Relaxed structures: Hf2Zr2O

In Hf2Zr2O, every Hf atom was replaced by Ti, Sn or Pt. Each began in the structure of Hf2Zr2O, and the atoms and the lattice relaxed within its symmetry.

Hf2Zr2O (P4/mmm), relaxed in BEEF-vdW (VASP):
{"group": "P4/mmm", "cell": {"a": 4.579, "c": 4.459}, "sites": [["Hf", "1a", 0, 0, 0], ["Hf", "1c", 0.5, 0.5, 0], ["O", "1b", 0, 0, 0.5], ["Zr", "2e", 0, 0.5, 0.5]]}

Hf2Zr2O (P4/mmm), relaxed in LDA (SIESTA):
{"group": "P4/mmm", "cell": {"a": 4.471, "c": 4.358}, "sites": [["Hf", "1a", 0, 0, 0], ["Hf", "1c", 0.5, 0.5, 0], ["O", "1b", 0, 0, 0.5], ["Zr", "2e", 0, 0.5, 0.5]]}

Ti2Zr2O (P4/mmm), relaxed in PBEsol (VASP):
{"group": "P4/mmm", "cell": {"a": 4.478, "c": 4.027}, "sites": [["O", "1b", 0, 0, 0.5], ["Ti", "1a", 0, 0, 0], ["Ti", "1c", 0.5, 0.5, 0], ["Zr", "2e", 0, 0.5, 0.5]]}

Ti2Zr2O (P4/mmm), relaxed in BEEF-vdW (VASP):
{"group": "P4/mmm", "cell": {"a": 4.545, "c": 4.079}, "sites": [["O", "1b", 0, 0, 0.5], ["Ti", "1a", 0, 0, 0], ["Ti", "1c", 0.5, 0.5, 0], ["Zr", "2e", 0, 0.5, 0.5]]}

Sn2Zr2O (P4/mmm), unstable to distortion according to a learned potential, relaxed in PBEsol (VASP):
{"group": "P4/mmm", "cell": {"a": 4.378, "c": 5.054}, "sites": [["O", "1b", 0, 0, 0.5], ["Sn", "1a", 0, 0, 0], ["Sn", "1c", 0.5, 0.5, 0], ["Zr", "2e", 0, 0.5, 0.5]]}

Sn2Zr2O (P4/mmm), unstable to distortion according to a learned potential, relaxed in BEEF-vdW (VASP):
{"group": "P4/mmm", "cell": {"a": 4.445, "c": 5.175}, "sites": [["O", "1b", 0, 0, 0.5], ["Sn", "1a", 0, 0, 0], ["Sn", "1c", 0.5, 0.5, 0], ["Zr", "2e", 0, 0.5, 0.5]]}

Pt2Zr2O (P4/mmm), unstable to distortion according to a learned potential, relaxed in PBEsol (VASP) (doubtful: two programs disagree under PBEsol):
{"group": "P4/mmm", "cell": {"a": 4.264, "c": 4.286}, "sites": [["O", "1b", 0, 0, 0.5], ["Pt", "1a", 0, 0, 0], ["Pt", "1c", 0.5, 0.5, 0], ["Zr", "2e", 0, 0.5, 0.5]]}

Pt2Zr2O (P4/mmm), unstable to distortion according to a learned potential, relaxed in BEEF-vdW (VASP):
{"group": "P4/mmm", "cell": {"a": 4.327, "c": 4.385}, "sites": [["O", "1b", 0, 0, 0.5], ["Pt", "1a", 0, 0, 0], ["Pt", "1c", 0.5, 0.5, 0], ["Zr", "2e", 0, 0.5, 0.5]]}

Pt2Zr2O (P4/mmm), unstable to distortion according to a learned potential, relaxed in LDA (SIESTA):
{"group": "P4/mmm", "cell": {"a": 4.241, "c": 4.241}, "sites": [["O", "1b", 0, 0, 0.5], ["Pt", "1a", 0, 0, 0], ["Pt", "1c", 0.5, 0.5, 0], ["Zr", "2e", 0, 0.5, 0.5]]}

Ti2Zr2O (P4/mmm), held on the lattice of Hf2Zr2O, relaxed in r2SCAN (VASP):
{"group": "P4/mmm", "cell": {"a": 4.565, "c": 4.423}, "sites": [["O", "1b", 0, 0, 0.5], ["Ti", "1a", 0, 0, 0], ["Ti", "1c", 0.5, 0.5, 0], ["Zr", "2e", 0, 0.5, 0.5]]}

Ti2Zr2O (P4/mmm), held on the lattice of Hf2Zr2O, relaxed in PBEsol (VASP):
{"group": "P4/mmm", "cell": {"a": 4.51, "c": 4.397}, "sites": [["O", "1b", 0, 0, 0.5], ["Ti", "1a", 0, 0, 0], ["Ti", "1c", 0.5, 0.5, 0], ["Zr", "2e", 0, 0.5, 0.5]]}

Ti2Zr2O (P4/mmm), held on the lattice of Hf2Zr2O, relaxed in BEEF-vdW (VASP):
{"group": "P4/mmm", "cell": {"a": 4.579, "c": 4.459}, "sites": [["O", "1b", 0, 0, 0.5], ["Ti", "1a", 0, 0, 0], ["Ti", "1c", 0.5, 0.5, 0], ["Zr", "2e", 0, 0.5, 0.5]]}
